Computed properties of BaRu2Sb2S (P4/mmm)

This crystal was modelled from BaTi2Sb2S (P4/mmm; itself made from BaTi2As2O by substitution) by replacing Ti by Ru.

The geometry is from PBEsol (VASP, 500 eV cutoff) under symmetry constraints. Single-point runs followed with r2SCAN (VASP). Values from the machine-learned potential PET-OMat-S follow a separate relaxation.

Computing times, on virtual CPUs of a shared server
Method | k-points | One run
PBEsol (VASP) | 8×8×6 | 1.9 min on 8 CPUs
r2SCAN (VASP) | 8×8×6 | 3.9 min on 16 CPUs
PET-OMat-S | n/a | under 1 s on 1 CPU
One run is the wall time to compute the 6-atom cell from scratch, at fixed geometry with those k-points, plus any analysis of its bands, orbitals and charges, which differs between methods.

A machine-learned potential finds that this structure, once disturbed, distorts and gains at least 99 meV per atom. The density of states is a broadened average over interpolated bands, and can be 20% or more from the value at the Fermi level itself. The formation energy's elemental references include the S8 molecule. The spins were started parallel, and another order may lie lower.

The crystal is tetragonal (P4/mmm). Its primitive cell in fractional coordinates:
a, b, c = 4.585, 4.585, 6.345 Å; α, β, γ = 90°, 90°, 90°
S 0.5 0.5 0
Ru 0 0.5 0
Ru 0.5 0 0
Sb 0 0 0.251
Sb 0 0 0.749
Ba 0.5 0.5 0.5

Formation energy (eV/atom): PBEsol gives −0.357, PET-OMat-S gives −0.335
Spin moment per atom (μB): PBEsol gives 0.22, r2SCAN gives 0.33
Volume per atom (Å³): PBEsol gives 22.24, PET-OMat-S gives 23.44
Density of states at E_F (states/eV per atom): PBEsol gives 0.87, r2SCAN gives 0.63

It has no band gap in PBEsol, and the states at the Fermi level are mainly Ru d.

At 0 K, PET-OMat-S finds it unstable, with imaginary vibration at the zone centre (down to 208i cm⁻¹).